Relaxed structures: Sc5In3N8

The amount of S in Sc5In3N8 was varied, by putting it in place of one N atom (site 8 of 8) in cells of 64, 32 and 16 atoms. In each cell the atoms and the lattice relaxed.

Sc5In3N8 (P4mm), relaxed in PBEsol (our DFT code):
{"group": "P4mm", "cell": {"a": 3.204, "c": 18.233}, "sites": [["In", "1a", 0, 0, 0.0001], ["In", "1a", 0, 0, 0.7464], ["In", "1b", 0.5, 0.5, 0.1289], ["N", "1a", 0, 0, 0.1293], ["N", "1a", 0, 0, 0.3767], ["N", "1a", 0, 0, 0.6183], ["N", "1a", 0, 0, 0.8731], ["N", "1b", 0.5, 0.5, 0.2574], ["N", "1b", 0.5, 0.5, 0.499], ["N", "1b", 0.5, 0.5, 0.7469], ["N", "1b", 0.5, 0.5, 0.9993], ["Sc", "1a", 0, 0, 0.2551], ["Sc", "1a", 0, 0, 0.4985], ["Sc", "1b", 0.5, 0.5, 0.3771], ["Sc", "1b", 0.5, 0.5, 0.6208], ["Sc", "1b", 0.5, 0.5, 0.873]]}

Sc5In3N8 (P4mm), relaxed in WC (Quantum ESPRESSO):
{"group": "P4mm", "cell": {"a": 3.207, "c": 18.255}, "sites": [["In", "1a", 0, 0, 0.0001], ["In", "1a", 0, 0, 0.7464], ["In", "1b", 0.5, 0.5, 0.1289], ["N", "1a", 0, 0, 0.1292], ["N", "1a", 0, 0, 0.3767], ["N", "1a", 0, 0, 0.6183], ["N", "1a", 0, 0, 0.8732], ["N", "1b", 0.5, 0.5, 0.2573], ["N", "1b", 0.5, 0.5, 0.499], ["N", "1b", 0.5, 0.5, 0.747], ["N", "1b", 0.5, 0.5, 0.9994], ["Sc", "1a", 0, 0, 0.2551], ["Sc", "1a", 0, 0, 0.4985], ["Sc", "1b", 0.5, 0.5, 0.3771], ["Sc", "1b", 0.5, 0.5, 0.6208], ["Sc", "1b", 0.5, 0.5, 0.873]]}

Sc5In3N8 (P4mm), relaxed in r2SCAN+D3(BJ)-ATM (our DFT code):
{"group": "P4mm", "cell": {"a": 3.213, "c": 18.259}, "sites": [["In", "1a", 0, 0, 0.0001], ["In", "1a", 0, 0, 0.7468], ["In", "1b", 0.5, 0.5, 0.1284], ["N", "1a", 0, 0, 0.1287], ["N", "1a", 0, 0, 0.3765], ["N", "1a", 0, 0, 0.6191], ["N", "1a", 0, 0, 0.8734], ["N", "1b", 0.5, 0.5, 0.2565], ["N", "1b", 0.5, 0.5, 0.4991], ["N", "1b", 0.5, 0.5, 0.7473], ["N", "1b", 0.5, 0.5, 0.9994], ["Sc", "1a", 0, 0, 0.2544], ["Sc", "1a", 0, 0, 0.4987], ["Sc", "1b", 0.5, 0.5, 0.3768], ["Sc", "1b", 0.5, 0.5, 0.6214], ["Sc", "1b", 0.5, 0.5, 0.8732]]}

Sc5In3N8 (P4mm), relaxed in HSE06 (our DFT code):
{"group": "P4mm", "cell": {"a": 3.212, "c": 18.253}, "sites": [["In", "1a", 0, 0, 0.0002], ["In", "1a", 0, 0, 0.7469], ["In", "1b", 0.5, 0.5, 0.1283], ["N", "1a", 0, 0, 0.1287], ["N", "1a", 0, 0, 0.3765], ["N", "1a", 0, 0, 0.6193], ["N", "1a", 0, 0, 0.8734], ["N", "1b", 0.5, 0.5, 0.2563], ["N", "1b", 0.5, 0.5, 0.4991], ["N", "1b", 0.5, 0.5, 0.7473], ["N", "1b", 0.5, 0.5, 0.9994], ["Sc", "1a", 0, 0, 0.2542], ["Sc", "1a", 0, 0, 0.4988], ["Sc", "1b", 0.5, 0.5, 0.3768], ["Sc", "1b", 0.5, 0.5, 0.6216], ["Sc", "1b", 0.5, 0.5, 0.8732]]}

Sc5In3N8 (P4mm), relaxed in LDA (CP2K):
{"group": "P4mm", "cell": {"a": 3.184, "c": 18.107}, "sites": [["In", "1a", 0, 0, 0.746], ["In", "1a", 0, 0, 0.9999], ["In", "1b", 0.5, 0.5, 0.1295], ["N", "1a", 0, 0, 0.1296], ["N", "1a", 0, 0, 0.3768], ["N", "1a", 0, 0, 0.6179], ["N", "1a", 0, 0, 0.8729], ["N", "1b", 0.5, 0.5, 0.2579], ["N", "1b", 0.5, 0.5, 0.499], ["N", "1b", 0.5, 0.5, 0.7468], ["N", "1b", 0.5, 0.5, 0.9991], ["Sc", "1a", 0, 0, 0.2555], ["Sc", "1a", 0, 0, 0.4984], ["Sc", "1b", 0.5, 0.5, 0.3773], ["Sc", "1b", 0.5, 0.5, 0.6205], ["Sc", "1b", 0.5, 0.5, 0.8728]]}

S substituting for N (site 8 of 8) in Sc5In3N8 (P4mm), 3.12% S, spin-polarized, relaxed in r2SCAN (our DFT code):
{"group": "I4mm", "cell": {"a": 6.48, "c": 36.812}, "sites": [["In", "2a", 0, 0, 0.3202], ["In", "2a", 0, 0, 0.8181], ["In", "4b", 0, 0.5, 0.3148], ["In", "8c", 0.2348, 0.2348, 0.75], ["In", "8c", 0.2487, 0.2487, 0.6219], ["N", "2a", 0, 0, 0.1224], ["N", "2a", 0, 0, 0.3797], ["N", "2a", 0, 0, 0.4997], ["N", "2a", 0, 0, 0.6231], ["N", "2a", 0, 0, 0.7496], ["N", "2a", 0, 0, 0.8795], ["N", "2a", 0, 0, 0.9997], ["N", "4b", 0, 0.5, 0.1234], ["N", "4b", 0, 0.5, 0.2495], ["N", "4b", 0, 0.5, 0.3787], ["N", "4b", 0, 0.5, 0.4997], ["N", "8c", 0.2489, 0.2489, 0.8143], ["N", "8c", 0.2494, 0.2494, 0.686], ["N", "8c", 0.2499, 0.2499, 0.5595], ["N", "8c", 0.25, 0.25, 0.9387], ["S", "2a", 0, 0, 0.2501], ["Sc", "2a", 0, 0, 0.0594], ["Sc", "2a", 0, 0, 0.1799], ["Sc", "2a", 0, 0, 0.4394], ["Sc", "2a", 0, 0, 0.5594], ["Sc", "2a", 0, 0, 0.6829], ["Sc", "2a", 0, 0, 0.9395], ["Sc", "4b", 0, 0.5, 0.0597], ["Sc", "4b", 0, 0.5, 0.1858], ["Sc", "4b", 0, 0.5, 0.4392], ["Sc", "8c", 0.2489, 0.2489, 0.8793], ["Sc", "8c", 0.25, 0.25, 0.4994]]}

S substituting for N (site 8 of 8) in Sc5In3N8 (P4mm), 3.12% S, spin-polarized, relaxed in PBEsol (our DFT code):
{"group": "I4mm", "cell": {"a": 6.446, "c": 36.657}, "sites": [["In", "2a", 0, 0, 0.3205], ["In", "2a", 0, 0, 0.8184], ["In", "4b", 0, 0.5, 0.315], ["In", "8c", 0.2349, 0.2349, 0.75], ["In", "8c", 0.2487, 0.2487, 0.6217], ["N", "2a", 0, 0, 0.1221], ["N", "2a", 0, 0, 0.3801], ["N", "2a", 0, 0, 0.4996], ["N", "2a", 0, 0, 0.6229], ["N", "2a", 0, 0, 0.7494], ["N", "2a", 0, 0, 0.8799], ["N", "2a", 0, 0, 0.9996], ["N", "4b", 0, 0.5, 0.1233], ["N", "4b", 0, 0.5, 0.2494], ["N", "4b", 0, 0.5, 0.3791], ["N", "4b", 0, 0.5, 0.4996], ["N", "8c", 0.249, 0.249, 0.8145], ["N", "8c", 0.2496, 0.2496, 0.6859], ["N", "8c", 0.2499, 0.2499, 0.5591], ["N", "8c", 0.25, 0.25, 0.9388], ["S", "2a", 0, 0, 0.25], ["Sc", "2a", 0, 0, 0.0591], ["Sc", "2a", 0, 0, 0.1797], ["Sc", "2a", 0, 0, 0.4395], ["Sc", "2a", 0, 0, 0.5592], ["Sc", "2a", 0, 0, 0.6828], ["Sc", "2a", 0, 0, 0.9396], ["Sc", "4b", 0, 0.5, 0.0595], ["Sc", "4b", 0, 0.5, 0.1857], ["Sc", "4b", 0, 0.5, 0.4393], ["Sc", "8c", 0.249, 0.249, 0.8795], ["Sc", "8c", 0.25, 0.25, 0.4994]]}

S substituting for N (site 8 of 8) in Sc5In3N8 (P4mm), 3.12% S, spin-polarized, relaxed in r2SCAN+D3(BJ)-ATM (our DFT code):
{"group": "I4mm", "cell": {"a": 6.463, "c": 36.72}, "sites": [["In", "2a", 0, 0, 0.3202], ["In", "2a", 0, 0, 0.818], ["In", "4b", 0, 0.5, 0.3148], ["In", "8c", 0.2348, 0.2348, 0.75], ["In", "8c", 0.2487, 0.2487, 0.6219], ["N", "2a", 0, 0, 0.1224], ["N", "2a", 0, 0, 0.3797], ["N", "2a", 0, 0, 0.4997], ["N", "2a", 0, 0, 0.6231], ["N", "2a", 0, 0, 0.7495], ["N", "2a", 0, 0, 0.8795], ["N", "2a", 0, 0, 0.9997], ["N", "4b", 0, 0.5, 0.1234], ["N", "4b", 0, 0.5, 0.2495], ["N", "4b", 0, 0.5, 0.3786], ["N", "4b", 0, 0.5, 0.4997], ["N", "8c", 0.2489, 0.2489, 0.8143], ["N", "8c", 0.2494, 0.2494, 0.686], ["N", "8c", 0.2499, 0.2499, 0.5595], ["N", "8c", 0.25, 0.25, 0.9387], ["S", "2a", 0, 0, 0.2501], ["Sc", "2a", 0, 0, 0.0594], ["Sc", "2a", 0, 0, 0.1799], ["Sc", "2a", 0, 0, 0.4394], ["Sc", "2a", 0, 0, 0.5594], ["Sc", "2a", 0, 0, 0.6829], ["Sc", "2a", 0, 0, 0.9395], ["Sc", "4b", 0, 0.5, 0.0597], ["Sc", "4b", 0, 0.5, 0.1858], ["Sc", "4b", 0, 0.5, 0.4392], ["Sc", "8c", 0.2489, 0.2489, 0.8792], ["Sc", "8c", 0.25, 0.25, 0.4994]]}

S substituting for N (site 8 of 8) in Sc5In3N8 (P4mm), 6.25% S, relaxed in r2SCAN (our DFT code):
32
Lattice="-3.2057 3.2057 0 -3.2057 -3.2057 0 3.2057 0 20.2867" pbc="T T T"
In -3.206 0 0.815
In 0 0 0.815
N -1.603 1.603 0.923
N -3.206 0 3.12
N 0 0 3.12
In -1.603 1.603 3.228
In -1.603 -1.603 3.38
N -1.603 -1.603 5.6
Sc -3.206 0 5.629
Sc 0 0 5.629
N -1.603 1.603 5.564
N -3.206 0 7.783
N 0 0 7.783
Sc -1.603 1.603 7.849
Sc -1.603 -1.603 7.854
N -1.603 -1.603 10.041
N -1.603 1.603 10.032
Sc -3.206 0 10.086
Sc 0 0 10.086
N -3.206 0 12.247
N 0 0 12.247
Sc -1.603 -1.603 12.327
Sc -1.603 1.603 12.339
N -1.603 -1.603 14.597
In -3.206 0 14.641
In 0 0 14.641
N -1.603 1.603 14.583
Sc -1.603 -1.603 16.833
N -3.206 0 16.911
N 0 0 16.911
Sc -1.603 1.603 16.936
S -1.603 1.603 19.749

S substituting for N (site 8 of 8) in Sc5In3N8 (P4mm), 6.25% S, relaxed in PBEsol (our DFT code):
32
Lattice="-3.1897 3.1897 0 -3.1897 -3.1897 0 3.1897 0 20.1312" pbc="T T T"
In -3.19 0 0.786
In 0 0 0.786
N -1.595 1.595 0.903
N -3.19 0 3.083
N 0 0 3.083
In -1.595 1.595 3.199
In -1.595 -1.595 3.349
N -1.595 1.595 5.527
N -1.595 -1.595 5.562
Sc -3.19 0 5.587
Sc 0 0 5.587
N -3.19 0 7.725
N 0 0 7.725
Sc -1.595 -1.595 7.793
Sc -1.595 1.595 7.788
N -1.595 -1.595 9.967
Sc -3.19 0 10.004
Sc 0 0 10.004
N -1.595 1.595 9.959
Sc -1.595 -1.595 12.229
N -3.19 0 12.151
N 0 0 12.151
Sc -1.595 1.595 12.239
N -1.595 -1.595 14.499
In -3.19 0 14.537
In 0 0 14.537
N -1.595 1.595 14.484
Sc -1.595 -1.595 16.721
N -3.19 0 16.809
N 0 0 16.809
Sc -1.595 1.595 16.804
S -1.595 1.595 19.582

S substituting for N (site 8 of 8) in Sc5In3N8 (P4mm), 6.25% S, relaxed in r2SCAN+D3(BJ)-ATM (our DFT code):
32
Lattice="-3.1992 3.1992 0 -3.1992 -3.1992 0 3.1992 0 20.149" pbc="T T T"
In -3.199 0 0.781
In 0 0 0.781
N -1.6 1.6 0.881
N -3.199 0 3.078
N 0 0 3.078
In -1.6 1.6 3.186
In -1.6 -1.6 3.333
N -1.6 -1.6 5.547
N -1.6 1.6 5.512
Sc -3.199 0 5.574
Sc 0 0 5.574
N -3.199 0 7.725
N 0 0 7.725
Sc -1.6 -1.6 7.795
Sc -1.6 1.6 7.79
N -1.6 -1.6 9.977
Sc -3.199 0 10.02
Sc 0 0 10.02
N -1.6 1.6 9.968
N -3.199 0 12.177
N 0 0 12.177
Sc -1.6 -1.6 12.256
Sc -1.6 1.6 12.266
N -1.6 -1.6 14.522
N -1.6 1.6 14.505
In -3.199 0 14.563
In 0 0 14.563
Sc -1.6 -1.6 16.758
N -3.199 0 16.831
N 0 0 16.831
Sc -1.6 1.6 16.842
S -1.6 1.6 19.6

S substituting for N (site 8 of 8) in Sc5In3N8 (P4mm), 6.25% S, relaxed in HSE06 (our DFT code):
32
Lattice="-3.2001 3.2001 0 -3.2001 -3.2001 0 3.2001 0 20.2767" pbc="T T T"
In -3.2 0 0.831
In 0 0 0.831
N -1.6 1.6 0.946
N -3.2 0 3.132
N 0 0 3.132
In -1.6 1.6 3.222
In -1.6 -1.6 3.383
N -1.6 -1.6 5.604
Sc -3.2 0 5.622
Sc 0 0 5.622
N -1.6 1.6 5.567
Sc -1.6 -1.6 7.848
N -3.2 0 7.783
N 0 0 7.783
Sc -1.6 1.6 7.843
N -1.6 -1.6 10.038
N -1.6 1.6 10.031
Sc -3.2 0 10.072
Sc 0 0 10.072
N -3.2 0 12.241
N 0 0 12.241
Sc -1.6 -1.6 12.315
Sc -1.6 1.6 12.326
N -1.6 -1.6 14.576
In -3.2 0 14.623
In 0 0 14.623
N -1.6 1.6 14.567
Sc -1.6 -1.6 16.804
N -3.2 0 16.885
N 0 0 16.885
Sc -1.6 1.6 16.897
S -1.6 1.6 19.805

S substituting for N (site 8 of 8) in Sc5In3N8 (P4mm), 12.5% S, relaxed in r2SCAN (our DFT code):
16
Lattice="3.2451 0 0 0 3.2451 0 0 0 20.1521" pbc="T T T"
S 1.623 1.623 0.293
In 1.623 1.623 3.277
N 0 0 3.365
Sc 0 0 5.578
N 1.623 1.623 5.66
Sc 1.623 1.623 7.814
N 0 0 7.874
Sc 0 0 10.027
N 1.623 1.623 10.112
Sc 1.623 1.623 12.219
N 0 0 12.319
In 0 0 14.532
N 1.623 1.623 14.764
Sc 1.623 1.623 16.848
N 0 0 17.152
In 0 0 19.383

S substituting for N (site 8 of 8) in Sc5In3N8 (P4mm), 12.5% S, relaxed in PBEsol (our DFT code):
16
Lattice="3.2199 0 0 0 3.2199 0 0 0 20.1393" pbc="T T T"
S 1.61 1.61 0.316
In 1.61 1.61 3.297
N 0 0 3.368
Sc 0 0 5.594
N 1.61 1.61 5.664
Sc 1.61 1.61 7.814
N 0 0 7.86
Sc 0 0 10.008
N 1.61 1.61 10.086
Sc 1.61 1.61 12.182
N 0 0 12.282
In 0 0 14.491
N 1.61 1.61 14.77
Sc 1.61 1.61 16.845
N 0 0 17.174
In 0 0 19.363

S substituting for N (site 8 of 8) in Sc5In3N8 (P4mm), 12.5% S, relaxed in WC (Quantum ESPRESSO):
16
Lattice="3.2233 0 0 0 3.2233 0 0 0 20.1301" pbc="T T T"
S 1.612 1.612 0.326
In 1.612 1.612 3.281
N 0 0 3.358
Sc 0 0 5.583
N 1.612 1.612 5.655
Sc 1.612 1.612 7.807
N 0 0 7.855
Sc 0 0 10.004
N 1.612 1.612 10.084
Sc 1.612 1.612 12.182
N 0 0 12.282
In 0 0 14.492
N 1.612 1.612 14.762
Sc 1.612 1.612 16.841
N 0 0 17.166
In 0 0 19.363

S substituting for N (site 8 of 8) in Sc5In3N8 (P4mm), 12.5% S, relaxed in r2SCAN+D3(BJ)-ATM (our DFT code):
16
Lattice="3.2374 0 0 0 3.2374 0 0 0 20.048" pbc="T T T"
S 1.619 1.619 0.313
In 1.619 1.619 3.239
N 0 0 3.324
Sc 0 0 5.533
N 1.619 1.619 5.616
N 0 0 7.825
Sc 1.619 1.619 7.766
Sc 0 0 9.974
N 1.619 1.619 10.058
Sc 1.619 1.619 12.163
N 0 0 12.261
In 0 0 14.469
N 1.619 1.619 14.696
Sc 1.619 1.619 16.776
N 0 0 17.072
In 0 0 19.299

S substituting for N (site 8 of 8) in Sc5In3N8 (P4mm), 12.5% S, relaxed in LDA (CP2K):
16
Lattice="3.1998 0 0 0 3.1998 0 0 0 19.9364" pbc="T T T"
S 1.6 1.6 0.337
In 1.6 1.6 3.245
N 0 0 3.324
Sc 0 0 5.529
N 1.6 1.6 5.601
Sc 1.6 1.6 7.733
N 0 0 7.778
Sc 0 0 9.909
N 1.6 1.6 9.985
Sc 1.6 1.6 12.064
N 0 0 12.155
In 0 0 14.355
N 1.6 1.6 14.621
Sc 1.6 1.6 16.679
N 0 0 16.997
In 0 0 19.181
